Relaxed structures: YCoSi

In YCoSi, a fraction x of the Si atoms was replaced by Ge. Every composition used one cell of 12 atoms with 4 of these sites, and the atoms and the lattice relaxed.

YCoSi (P4/nmm), spin-polarized, relaxed in r2SCAN (our DFT code):
{"group": "P4/nmm", "origin": 2, "cell": {"a": 3.899, "c": 6.844}, "sites": [["Co", "2a", 0.25, 0.75, 0], ["Si", "2c", 0.25, 0.25, 0.1819], ["Y", "2c", 0.25, 0.25, 0.6804]]}

YCoSi (P4/nmm), spin-polarized, relaxed in optPBE-vdW (VASP):
{"group": "P4/nmm", "origin": 2, "cell": {"a": 3.994, "c": 6.602}, "sites": [["Co", "2a", 0.25, 0.75, 0], ["Si", "2c", 0.25, 0.25, 0.1895], ["Y", "2c", 0.25, 0.25, 0.6806]]}

YCoSi (P4/nmm), spin-polarized, relaxed in r2SCAN+rVV10 (our DFT code):
{"group": "P4/nmm", "origin": 2, "cell": {"a": 3.889, "c": 6.808}, "sites": [["Co", "2a", 0.25, 0.75, 0], ["Si", "2c", 0.25, 0.25, 0.183], ["Y", "2c", 0.25, 0.25, 0.6791]]}

Y4Co4Si3Ge (I4mm), relaxed in PBEsol (our DFT code):
{"group": "I4mm", "cell": {"a": 5.549, "c": 13.251}, "sites": [["Co", "8c", 0.2485, 0.2485, 0.7513], ["Ge", "2a", 0, 0, 0.1491], ["Si", "2a", 0, 0, 0.6574], ["Si", "4b", 0, 0.5, 0.3442], ["Y", "2a", 0, 0, 0.4102], ["Y", "2a", 0, 0, 0.909], ["Y", "4b", 0, 0.5, 0.0904]]}

Y2Co2SiGe (Imma), relaxed in PBEsol (our DFT code):
{"group": "Imma", "cell": {"a": 5.58, "b": 5.583, "c": 13.222}, "sites": [["Co", "8g", 0.25, 0.0035, 0.25], ["Ge", "4e", 0, 0.25, 0.6485], ["Si", "4e", 0, 0.25, 0.1567], ["Y", "4e", 0, 0.25, 0.4083], ["Y", "4e", 0, 0.25, 0.9095]]}

Y2Co2SiGe (Imma), relaxed in optPBE-vdW (VASP):
{"group": "Imma", "cell": {"a": 5.683, "b": 5.687, "c": 13.277}, "sites": [["Co", "8g", 0.25, 0.0042, 0.25], ["Ge", "4e", 0, 0.25, 0.6468], ["Si", "4e", 0, 0.25, 0.1549], ["Y", "4e", 0, 0.25, 0.4079], ["Y", "4e", 0, 0.25, 0.9091]]}

Y2Co2SiGe (Imma), relaxed in r2SCAN+rVV10 (our DFT code):
{"group": "Imma", "cell": {"a": 5.585, "b": 5.589, "c": 13.445}, "sites": [["Co", "8g", 0.25, 0.004, 0.25], ["Ge", "4e", 0, 0.25, 0.6488], ["Si", "4e", 0, 0.25, 0.1571], ["Y", "4e", 0, 0.25, 0.4069], ["Y", "4e", 0, 0.25, 0.9078]]}

Y2Co2SiGe (Imma), relaxed in HSE06 (our DFT code):
{"group": "Imma", "cell": {"a": 5.56, "b": 5.568, "c": 13.741}, "sites": [["Co", "8g", 0.25, 0.0045, 0.75], ["Ge", "4e", 0, 0.25, 0.3485], ["Si", "4e", 0, 0.25, 0.8406], ["Y", "4e", 0, 0.25, 0.0956], ["Y", "4e", 0, 0.25, 0.5962]]}

Y2Co2SiGe (Imma), relaxed in HSE12s (our DFT code):
{"group": "Imma", "cell": {"a": 5.632, "b": 5.64, "c": 13.415}, "sites": [["Co", "8g", 0.25, 0.0052, 0.75], ["Ge", "4e", 0, 0.25, 0.1495], ["Si", "4e", 0, 0.25, 0.6572], ["Y", "4e", 0, 0.25, 0.4032], ["Y", "4e", 0, 0.25, 0.9029]]}

Y4Co4SiGe3 (I4mm), relaxed in PBEsol (our DFT code) (doubtful: two programs disagree under PBEsol):
{"group": "I4mm", "cell": {"a": 5.61, "c": 13.205}, "sites": [["Co", "8c", 0.248, 0.248, 0.2514], ["Ge", "2a", 0, 0, 0.852], ["Ge", "4b", 0, 0.5, 0.1493], ["Si", "2a", 0, 0, 0.3439], ["Y", "2a", 0, 0, 0.0924], ["Y", "2a", 0, 0, 0.5912], ["Y", "4b", 0, 0.5, 0.4082]]}

YCoGe (P4/nmm), relaxed in optPBE-vdW (VASP):
{"group": "P4/nmm", "origin": 2, "cell": {"a": 4.063, "c": 6.635}, "sites": [["Co", "2a", 0.25, 0.75, 0], ["Ge", "2c", 0.25, 0.25, 0.2065], ["Y", "2c", 0.25, 0.25, 0.6868]]}

YCoGe (P4/nmm), relaxed in HSE12s (our DFT code):
{"group": "P4/nmm", "origin": 2, "cell": {"a": 4.052, "c": 6.633}, "sites": [["Co", "2a", 0.25, 0.75, 0], ["Ge", "2c", 0.25, 0.25, 0.2042], ["Y", "2c", 0.25, 0.25, 0.6974]]}
